Computed properties of Ga2BAsSb2 (Imm2)

This crystal was built from Ga2AlAsSb2 (Imm2; itself made from GaSb by substitution) by replacing Al by B.

Structure relaxed by PBEsol in the program VASP. Relaxed separately: the machine-learned potential PET-OMat-S.

Computing times, on virtual CPUs of a shared server
Method | k-points | One run
PBEsol (VASP) | 9×9×9 | 2.4 min on 2 CPUs
r2SCAN (VASP) | 9×9×9 | 2 min on 8 CPUs
PET-OMat-S | n/a | under 1 s on 1 CPU
One run is the wall time to compute the 6-atom cell from scratch, at fixed geometry with those k-points, plus any analysis of its bands, orbitals and charges, which differs between methods.

The density of states is a broadened average over interpolated bands, and can be 20% or more from the value at the Fermi level itself.

Formation energy (eV/atom): PBEsol gives 0.110, PET-OMat-S gives 0.099
Volume per atom (Å³): PBEsol gives 22.75, PET-OMat-S gives 23.75
Bulk modulus (GPa): PET-OMat-S gives 60
Density of states at E_F (states/eV per atom): PBEsol gives 0.08

It has no band gap in PBEsol.

At 0 K, PET-OMat-S finds no imaginary vibration in a supercell of 24 atoms. In PBEsol it is unstable against its elements.

The crystal is orthorhombic (Imm2). Its primitive cell in extended XYZ format, in Å:
6
Lattice="3.9579 0 0 0 0 5.7212 -1.9789 -6.0282 -2.8606" pbc="T T T"
B 1.979 0 2.958
Ga 0 -1.854 -0.084
Ga 1.979 -4.174 2.776
As 0 0 4.038
Sb 0 -4.208 -1.268
Sb 1.979 -1.821 1.593